Relaxed structures: SiSe2

The crystal structure of SiSe2 was changed from C2221 to trigonal prismatic (2H) or octahedral (1T). The composition was held, and the atoms and the lattice relaxed within each structure's symmetry.

SiSe2 (C2221), relaxed in rVV10 (our DFT code):
{"group": "C222_1", "cell": {"a": 5.549, "b": 11.54, "c": 10.748}, "sites": [["Se", "4a", 0.1147, 0.5, 0], ["Se", "4b", 0, 0.0756, 0.75], ["Se", "8c", 0.1188, 0.1855, 0.1033], ["Si", "8c", 0.1416, 0.1553, 0.5634]]}

SiSe2 (C2221), relaxed in PBEsol+D3(BJ) (GPAW):
{"group": "C222_1", "cell": {"a": 5.242, "b": 11.318, "c": 10.508}, "sites": [["Se", "4a", 0.09, 0.5, 0], ["Se", "4b", 0, 0.0715, 0.75], ["Se", "8c", 0.1065, 0.1853, 0.1073], ["Si", "8c", 0.1515, 0.1532, 0.5643]]}

SiSe2 (C2221), relaxed in BEEF-vdW (VASP):
{"group": "C222_1", "cell": {"a": 5.755, "b": 11.48, "c": 10.782}, "sites": [["Se", "4a", 0.1436, 0.5, 0], ["Se", "4b", 0, 0.0798, 0.75], ["Se", "8c", 0.1334, 0.1855, 0.099], ["Si", "8c", 0.1274, 0.1575, 0.5623]]}

SiSe2 (C2221), relaxed in r2SCAN+D3(BJ) (VASP):
{"group": "C222_1", "cell": {"a": 5.579, "b": 11.306, "c": 10.584}, "sites": [["Se", "4a", 0.1295, 0.5, 0], ["Se", "4b", 0, 0.0796, 0.75], ["Se", "8c", 0.1262, 0.1851, 0.1005], ["Si", "8c", 0.1351, 0.1565, 0.5626]]}

SiSe2 (C2221), relaxed in LDA (CP2K):
{"group": "C222_1", "cell": {"a": 5.433, "b": 11.245, "c": 10.52}, "sites": [["Se", "4a", 0.1121, 0.5, 0], ["Se", "4b", 0, 0.0749, 0.75], ["Se", "8c", 0.1192, 0.184, 0.1039], ["Si", "8c", 0.1414, 0.1552, 0.5632]]}

SiSe2 (P63/mmc), unstable to distortion according to a learned potential, relaxed in rVV10 (our DFT code):
{"group": "P6_3/mmc", "cell": {"a": 3.573, "c": 11.64}, "sites": [["Se", "4f", "1/3", "2/3", 0.6128], ["Si", "2c", "1/3", "2/3", 0.25]]}

SiSe2 (P63/mmc), unstable to distortion according to a learned potential, relaxed in PBEsol+D3(BJ) (GPAW):
{"group": "P6_3/mmc", "cell": {"a": 3.428, "c": 11.143}, "sites": [["Se", "4f", "1/3", "2/3", 0.6088], ["Si", "2c", "1/3", "2/3", 0.25]]}

SiSe2 (P63/mmc), unstable to distortion according to a learned potential, relaxed in BEEF-vdW (VASP) (doubtful: it relaxed to a cell whose proportions differ from the given one's by over 8%):
{"group": "P6_3/mmc", "cell": {"a": 3.464, "c": 12.796}, "sites": [["Se", "4f", "1/3", "2/3", 0.6254], ["Si", "2c", "1/3", "2/3", 0.25]]}

SiSe2 (P63/mmc), unstable to distortion according to a learned potential, relaxed in LDA (CP2K):
{"group": "P6_3/mmc", "cell": {"a": 3.46, "c": 11.271}, "sites": [["Se", "4f", "1/3", "2/3", 0.6112], ["Si", "2c", "1/3", "2/3", 0.25]]}

SiSe2 (P-3m1), relaxed in rVV10 (our DFT code):
{"group": "P-3m1", "cell": {"a": 3.549, "c": 6.135}, "sites": [["Se", "2d", "1/3", "2/3", 0.2364], ["Si", "1a", 0, 0, 0]]}

SiSe2 (P-3m1), relaxed in BEEF-vdW (VASP) (doubtful: it relaxed to a cell whose proportions differ from the given one's by over 8%):
{"group": "P-3m1", "cell": {"a": 3.521, "c": 6.624}, "sites": [["Se", "2d", "1/3", "2/3", 0.217], ["Si", "1a", 0, 0, 0]]}

SiSe2 (P-3m1), relaxed in LDA (CP2K):
{"group": "P-3m1", "cell": {"a": 3.455, "c": 6.034}, "sites": [["Se", "2d", "1/3", "2/3", 0.2361], ["Si", "1a", 0, 0, 0]]}
